Triclinic Pb2BiSbTe5 from first principles

Pb2BiSbTe5 was built from Sn2BiSbTe5 (Cm; itself made from Ge2Sb2Te5 by substitution) by rearranging the Sb and Bi atoms into a pattern of space group P1, then replacing Sn by Pb.

Method
The geometry is from r2SCAN (VASP, 500 eV cutoff). Single-point runs followed with the hybrid HSE06 (VASP). Values from PBEsol (VASP) follow a separate relaxation.

Computing times, on virtual CPUs of a shared Intel Xeon server
Method | k-points | One run
r2SCAN (VASP) | 3×3×2 | not given
r2SCAN (GPAW) | 3×3×2 | 35 min on 8 CPUs
PBEsol (VASP) | 3×3×2 | not given
TM (VASP) | 3×3×2 | not given
HSE06 (VASP) | 2×2×1 | not given
HSEsol (VASP) | 2×2×1 | not given
One run is the wall time to compute the 18-atom cell from scratch, at fixed geometry with those k-points, plus any analysis of its bands, orbitals and charges, which differs between methods.

Spin-orbit coupling is left out of the properties listed below, though the crystal holds Bi, Pb, Sb and Te.

Structure
The crystal is triclinic (P1). Its primitive cell in fractional coordinates:
a, b, c = 7.82, 7.937, 11.935 Å; α, β, γ = 108.2°, 70.42°, 100.02°
Pb 0.2541 0.7472 0.7653
Pb 0.7587 0.2553 0.2672
Pb 0.2311 0.3392 0.9433
Pb 0.7276 0.8398 0.4435
Sb 0.2413 0.9921 0.1594
Sb 0.2371 0.5928 0.3488
Bi 0.7431 0.4832 0.6568
Bi 0.7365 0.0794 0.8529
Te 0.4979 0.2879 0.0998
Te 0.0081 0.7907 0.5908
Te 0.4937 0.8707 0.2814
Te 0.0019 0.3745 0.7843
Te 0.004 0.9888 0.0065
Te 0.4996 0.487 0.5042
Te 0.5094 0.0961 0.7008
Te 0.0112 0.5964 0.203
Te 0.5204 0.6931 0.8979
Te 0.0243 0.1858 0.3938

Properties
Method | Band gap (eV) | Formation energy (eV/atom) | Volume per atom (Å³) | Harmonic-mean electron mass (m_e)
r2SCAN | 0.72 | −0.284 | 36.72 | 0.243
HSE06 | 0.93 | n/a | n/a | n/a
PBEsol | 0.06 | −0.197 | 34.21 | n/a

In r2SCAN the gap is indirect; the valence edge is mainly Te p; the conduction edge is mainly Bi p, Te p and Sb p.

Stability
At 0 K, the machine-learned potential PET-MAD-S 1.6 finds no imaginary vibration in a supercell of 72 atoms.